Relaxed structures: Mg3Se2S

Films of Mg3Se2S with (010) faces were cut to different thicknesses. Each has the bulk's composition, and bare surfaces. Indices refer to the conventional cell of the ordered crystal (Cmc21). On the hexagonal axes of the simpler crystal in which Se and S aren't told apart, (010) is of the type {10-10}. The in-plane lattice was held at the bulk's, and all atoms relaxed.

The (010) surface of Mg3Se2S (Cmc21), 3.6 Å film, relaxed in PBEsol (VASP):
12
Lattice="6.6534 0 0 0 12.4711 0 0 0 14.3632" pbc="T T F"
Se 5.69 6.194 6.19
Se 5.69 10.435 6.19
S 5.685 2.079 6.606
Mg 0.167 8.314 6.88
Mg 0.117 0.029 7.095
Mg 0.117 4.128 7.095
Mg 3.444 6.265 7.268
Mg 3.444 10.363 7.268
Mg 3.493 2.079 7.484
S 2.359 8.314 7.757
Se 2.363 4.199 8.173
Se 2.363 12.429 8.173

The (010) surface of Mg3Se2S (Cmc21), 7.2 Å film, relaxed in PBEsol (VASP):
24
Lattice="6.6534 0 0 0 12.4711 0 0 0 17.9591" pbc="T T F"
Se 5.834 6.262 6.314
Se 5.834 10.366 6.314
S 5.803 2.079 6.443
Mg 3.6 2.079 7.202
Mg 3.563 6.312 7.258
Mg 3.563 10.316 7.258
Mg 6.457 0.034 7.516
Mg 6.457 4.123 7.516
Mg 6.593 8.314 7.588
Se 2.383 4.173 7.904
Se 2.383 12.455 7.904
S 2.421 8.314 7.987
S 5.748 8.314 9.972
Se 5.71 4.173 10.056
Se 5.71 12.455 10.056
Mg 3.131 0.034 10.443
Mg 3.131 4.123 10.443
Mg 3.267 8.314 10.371
Mg 0.236 6.312 10.702
Mg 0.236 10.316 10.702
Mg 0.273 2.079 10.757
S 2.476 2.079 11.516
Se 2.507 6.262 11.645
Se 2.507 10.366 11.645

The (010) surface of Mg3Se2S (Cmc21), 10.8 Å film, relaxed in PBEsol (VASP):
36
Lattice="6.6534 0 0 0 12.4711 0 0 0 21.5551" pbc="T T F"
S 5.885 2.079 6.435
Se 5.909 6.269 6.365
Se 5.909 10.359 6.365
Mg 3.657 2.079 7.089
Mg 3.601 6.308 7.189
Mg 3.601 10.321 7.189
Mg 6.492 0.043 7.571
Mg 6.492 4.114 7.571
Mg 6.615 8.314 7.706
Se 2.436 0.002 7.836
Se 2.436 4.155 7.836
S 2.466 8.314 7.915
Se 5.739 0.011 10.089
Se 5.739 4.146 10.089
S 5.74 8.314 10.063
Mg 3.282 8.314 10.247
Mg 3.168 0.069 10.323
Mg 3.168 4.088 10.323
Mg 6.495 6.305 11.232
Mg 6.495 10.323 11.232
Mg 6.608 2.079 11.308
S 2.414 2.079 11.492
Se 2.412 6.247 11.466
Se 2.412 10.382 11.466
S 5.792 2.079 13.64
Se 5.763 6.238 13.719
Se 5.763 10.39 13.719
Mg 3.289 2.079 13.849
Mg 3.165 6.279 13.984
Mg 3.165 10.349 13.984
Mg 0.275 0.072 14.366
Mg 0.275 4.085 14.366
Mg 0.331 8.314 14.466
S 2.559 8.314 15.12
Se 2.582 0.034 15.19
Se 2.582 4.123 15.19
